Computed properties of La4AuAg2In (R-3m)

The starting structure is a calculated one from the Alexandria database (agm004799315).

How was it computed?
VASP relaxed the cell in r2SCAN, with PBE PAW potentials (Ag, In_d, La, Au), a 500 eV cutoff, Gaussian smearing of 0.1 eV. That geometry also served for the hybrid HSE06 (VASP). A copy was also relaxed with PBEsol (Quantum ESPRESSO) and the machine-learned potential PET-MAD-S 1.6.

Computing times, on virtual CPUs of a shared Intel Xeon server
Method | k-points | One run
r2SCAN (VASP) | 8×8×8 | not given
PBEsol (Quantum ESPRESSO) | 8×8×8 | 9.8 min on 8 CPUs
HSE06 (VASP) | 6×6×6 | not given
PET-MAD-S 1.6 | n/a | under 1 s on 1 CPU
One run is the wall time to compute the 8-atom cell from scratch, at fixed geometry with those k-points, plus any analysis of its bands, orbitals and charges, which differs between methods. HSE06 (VASP) takes its exact exchange from every second k-point along each axis.

HSE06 tends to make a metal's bands too wide and its moments too large, so a GGA is often nearer to measurement. The density of states is a broadened average over interpolated bands, and can be 20% or more from the value at the Fermi level itself.

Where are the atoms?
The crystal is trigonal (R-3m). Its primitive cell in POSCAR format:
La4AuAg2In
1.0
-5.4313 0 0
2.7156 -4.7036 0
2.7156 1.5679 8.8425
Ag In La Au
2 1 4 1
Direct
0.482 0.241 0.723
0.518 0.759 0.277
0 0.5 0.5
0.2365 0.1183 0.3548
0.7635 0.8817 0.6452
0.739 0.3695 0.1085
0.261 0.6305 0.8915
0 0 0

What does the calculation predict?
Property | Method and value
Formation energy (eV/atom) | r2SCAN gives −0.530, PBEsol gives −0.441, PET-MAD-S 1.6 gives −0.512
Volume per atom (Å³) | r2SCAN gives 28.24, PBEsol gives 26.94, PET-MAD-S 1.6 gives 27.97
Bulk modulus (GPa) | PET-MAD-S 1.6 gives 56
Density of states at E_F (states/eV per atom) | r2SCAN gives 0.82, HSE06 gives 0.57, PBEsol gives 0.97

It has no band gap in r2SCAN. It has none in HSE06 either. r2SCAN in the program GPAW has no result, as it didn't converge within the allowed steps.

What is known of its stability?
At 0 K, PET-MAD-S 1.6 finds a vibration that is very soft or unstable.